Relaxed structures: Ta2NbWC3

In Ta2NbWC3, one Nb atom in 4 was replaced by Ti or Cr. All runs used one cell of 28 atoms, in which the atoms and the lattice relaxed.

Ta2NbWC3 (R3m), relaxed in HSE06:
{"group": "R3m", "cell": {"a": 3.095, "c": 30.114}, "sites": [["C", "3a", 0, 0, 0.0063], ["C", "3a", 0, 0, 0.4958], ["C", "3a", 0, 0, 0.9159], ["Nb", "3a", 0, 0, 0.2055], ["Ta", "3a", 0, 0, 0.6274], ["Ta", "3a", 0, 0, 0.7888], ["W", "3a", 0, 0, 0.3753]]}

Ta2NbWC3 (R3m), relaxed in HISS:
{"group": "R3m", "cell": {"a": 3.085, "c": 30.026}, "sites": [["C", "3a", 0, 0, 0.0063], ["C", "3a", 0, 0, 0.496], ["C", "3a", 0, 0, 0.9159], ["Nb", "3a", 0, 0, 0.2055], ["Ta", "3a", 0, 0, 0.6274], ["Ta", "3a", 0, 0, 0.7888], ["W", "3a", 0, 0, 0.3752]]}

Ti substituting for Nb in Ta2NbWC3 (R3m), 1 in 4, relaxed in r2SCAN:
{"group": "R3m", "cell": {"a": 6.194, "c": 30.218}, "sites": [["C", "3a", 0, 0, 0.0839], ["C", "3a", 0, 0, 0.5044], ["C", "3a", 0, 0, 0.9937], ["C", "9b", 0.0002, 0.5001, 0.9937], ["C", "9b", 0.0039, 0.5019, 0.5036], ["C", "9b", 0.1682, 0.3364, 0.4177], ["Nb", "9b", 0.1667, 0.3335, 0.1278], ["Ta", "3a", 0, 0, 0.2116], ["Ta", "3a", 0, 0, 0.3728], ["Ta", "9b", 0.0011, 0.5006, 0.3731], ["Ta", "9b", 0.167, 0.334, 0.5446], ["Ti", "3a", 0, 0, 0.7942], ["W", "3a", 0, 0, 0.6247], ["W", "9b", 0.1667, 0.3334, 0.9577]]}

Ti substituting for Nb in Ta2NbWC3 (R3m), 1 in 4, relaxed in PBEsol:
{"group": "R3m", "cell": {"a": 6.16, "c": 30.065}, "sites": [["C", "3a", 0, 0, 0.0839], ["C", "3a", 0, 0, 0.5043], ["C", "3a", 0, 0, 0.9941], ["C", "9b", 0.0002, 0.5001, 0.9941], ["C", "9b", 0.0039, 0.502, 0.5036], ["C", "9b", 0.1683, 0.3367, 0.4177], ["Nb", "9b", 0.1668, 0.3336, 0.1277], ["Ta", "3a", 0, 0, 0.2113], ["Ta", "3a", 0, 0, 0.3729], ["Ta", "9b", 0.001, 0.5005, 0.373], ["Ta", "9b", 0.167, 0.334, 0.5444], ["Ti", "3a", 0, 0, 0.7942], ["W", "3a", 0, 0, 0.6246], ["W", "9b", 0.1667, 0.3335, 0.9577]]}

Ti substituting for Nb in Ta2NbWC3 (R3m), 1 in 4, relaxed in HSE06:
{"group": "R3m", "cell": {"a": 6.174, "c": 30.08}, "sites": [["C", "3a", 0, 0, 0.0841], ["C", "3a", 0, 0, 0.5041], ["C", "3a", 0, 0, 0.9939], ["C", "9b", 0.0001, 0.5001, 0.9939], ["C", "9b", 0.0041, 0.5021, 0.5033], ["C", "9b", 0.1683, 0.3366, 0.4179], ["Nb", "9b", 0.0001, 0.5, 0.7945], ["Ta", "3a", 0, 0, 0.2115], ["Ta", "3a", 0, 0, 0.3727], ["Ta", "9b", 0.001, 0.5005, 0.373], ["Ta", "9b", 0.1669, 0.3338, 0.5444], ["Ti", "3a", 0, 0, 0.7941], ["W", "3a", 0, 0, 0.6249], ["W", "9b", 0.1667, 0.3334, 0.958]]}

Ti substituting for Nb in Ta2NbWC3 (R3m), 1 in 4, relaxed in HISS:
{"group": "R3m", "cell": {"a": 6.152, "c": 30.008}, "sites": [["C", "3a", 0, 0, 0.0841], ["C", "3a", 0, 0, 0.5039], ["C", "3a", 0, 0, 0.9939], ["C", "9b", 0.0001, 0.5001, 0.994], ["C", "9b", 0.0043, 0.5021, 0.5031], ["C", "9b", 0.1684, 0.3367, 0.4179], ["Nb", "9b", 0.1668, 0.3335, 0.1277], ["Ta", "3a", 0, 0, 0.2115], ["Ta", "3a", 0, 0, 0.3727], ["Ta", "9b", 0.001, 0.5005, 0.3731], ["Ta", "9b", 0.1669, 0.3338, 0.5444], ["Ti", "3a", 0, 0, 0.794], ["W", "3a", 0, 0, 0.625], ["W", "9b", 0.1667, 0.3334, 0.958]]}

Cr substituting for Nb in Ta2NbWC3 (R3m), 1 in 4, spin-polarized, relaxed in r2SCAN:
{"group": "R3m", "cell": {"a": 6.183, "c": 30.193}, "sites": [["C", "3a", 0, 0, 0.0064], ["C", "3a", 0, 0, 0.4957], ["C", "3a", 0, 0, 0.9163], ["C", "9b", 0.0082, 0.5041, 0.9152], ["C", "9b", 0.1675, 0.335, 0.3394], ["C", "9b", 0.1693, 0.3385, 0.8297], ["Cr", "3a", 0, 0, 0.2048], ["Nb", "9b", 0.001, 0.5005, 0.206], ["Ta", "3a", 0, 0, 0.6279], ["Ta", "3a", 0, 0, 0.7883], ["Ta", "9b", 0.0009, 0.5004, 0.7891], ["Ta", "9b", 0.1672, 0.3344, 0.9599], ["W", "3a", 0, 0, 0.3747], ["W", "9b", 0.0006, 0.5003, 0.376]]}

Cr substituting for Nb in Ta2NbWC3 (R3m), 1 in 4, spin-polarized, relaxed in PBEsol:
{"group": "R3m", "cell": {"a": 6.146, "c": 29.974}, "sites": [["C", "3a", 0, 0, 0.0038], ["C", "3a", 0, 0, 0.4937], ["C", "3a", 0, 0, 0.5835], ["C", "9b", 0.0021, 0.501, 0.4944], ["C", "9b", 0.0062, 0.5031, 0.0034], ["C", "9b", 0.1731, 0.3461, 0.9188], ["Cr", "3a", 0, 0, 0.2985], ["Nb", "9b", 0.1674, 0.3348, 0.6268], ["Ta", "3a", 0, 0, 0.71], ["Ta", "3a", 0, 0, 0.8724], ["Ta", "9b", 0.0015, 0.5008, 0.8735], ["Ta", "9b", 0.1671, 0.3341, 0.0438], ["W", "3a", 0, 0, 0.1251], ["W", "9b", 0.1671, 0.3343, 0.4572]]}

Cr substituting for Nb in Ta2NbWC3 (R3m), 1 in 4, spin-polarized, relaxed in HSE06:
{"group": "R3m", "cell": {"a": 6.166, "c": 30.092}, "sites": [["C", "3a", 0, 0, 0.0839], ["C", "3a", 0, 0, 0.5041], ["C", "3a", 0, 0, 0.9938], ["C", "9b", 0.0015, 0.5008, 0.9941], ["C", "9b", 0.0047, 0.5023, 0.5034], ["C", "9b", 0.1697, 0.3395, 0.4181], ["Cr", "3a", 0, 0, 0.7941], ["Nb", "9b", 0.1671, 0.3342, 0.1275], ["Ta", "3a", 0, 0, 0.2121], ["Ta", "3a", 0, 0, 0.3721], ["Ta", "9b", 0.0008, 0.5004, 0.3732], ["Ta", "9b", 0.167, 0.334, 0.5442], ["W", "3a", 0, 0, 0.6256], ["W", "9b", 0.167, 0.334, 0.9577]]}

Cr substituting for Nb in Ta2NbWC3 (R3m), 1 in 4, spin-polarized, relaxed in HISS:
{"group": "R3m", "cell": {"a": 6.142, "c": 30.056}, "sites": [["C", "3a", 0, 0, 0.084], ["C", "3a", 0, 0, 0.504], ["C", "3a", 0, 0, 0.994], ["C", "9b", 0.0011, 0.5006, 0.9941], ["C", "9b", 0.0043, 0.5021, 0.5032], ["C", "9b", 0.1691, 0.3382, 0.418], ["Cr", "3a", 0, 0, 0.7936], ["Nb", "9b", 0.167, 0.3341, 0.1275], ["Ta", "3a", 0, 0, 0.2123], ["Ta", "3a", 0, 0, 0.3721], ["Ta", "9b", 0.001, 0.5005, 0.3733], ["Ta", "9b", 0.167, 0.334, 0.5443], ["W", "3a", 0, 0, 0.6255], ["W", "9b", 0.167, 0.3339, 0.9578]]}
